Crystal record: WMo3Ni2Pt2 (Pmm2)

This crystal was modelled from WMo3Ir2Pt2 (Pmm2; itself made from MoIr by substitution) by replacing Ir by Ni.

Method
VASP relaxed the cell in PBEsol, with PBE PAW potentials (Ni, Mo_sv, W_sv, Pt), a 450 eV cutoff, Gaussian smearing of 0.1 eV. A copy was also relaxed with the machine-learned potential PET-OMat-S.

Computing times, on virtual CPUs of a shared server
Method | k-points | One run
PBEsol (VASP) | 9×7×8 | 3.1 min on 2 CPUs
PET-OMat-S | n/a | under 1 s on 1 CPU
One run is the wall time to compute the 8-atom cell from scratch, at fixed geometry with those k-points, plus any analysis of its bands, orbitals and charges, which differs between methods.

The density of states is a broadened average over interpolated bands, and can be 20% or more from the value at the Fermi level itself. The properties listed below are for a state with no moment on Ni.

Properties
Formation energy (eV/atom): PBEsol gives −0.169, PET-OMat-S gives −0.154
Volume per atom (Å³): PBEsol gives 13.97, PET-OMat-S gives 14.42
Bulk modulus (GPa): PET-OMat-S gives 249
Density of states at E_F (states/eV per atom): PBEsol gives 0.80

It has no band gap in PBEsol, and the states at the Fermi level are mainly Mo d and Ni d.

Stability
At 0 K, PET-OMat-S finds no imaginary vibration in a supercell of 64 atoms.

Structure
data_WMo3Ni2Pt2
_symmetry_space_group_name_H-M 'Pmm2'
_symmetry_Int_Tables_number 25
_cell_length_a 4.344
_cell_length_b 5.356
_cell_length_c 4.804
_cell_angle_alpha 90
_cell_angle_beta 90
_cell_angle_gamma 90
loop_
_atom_site_label
_atom_site_fract_x
_atom_site_fract_y
_atom_site_fract_z
Mo1 0.5 0 0.1594
Mo2 0 0.5 0.8308
Mo3 0.5 0.5 0.1611
W1 0 0 0.8269
Ni1 0.5 0.2502 0.6655
Pt1 0 0.2506 0.3454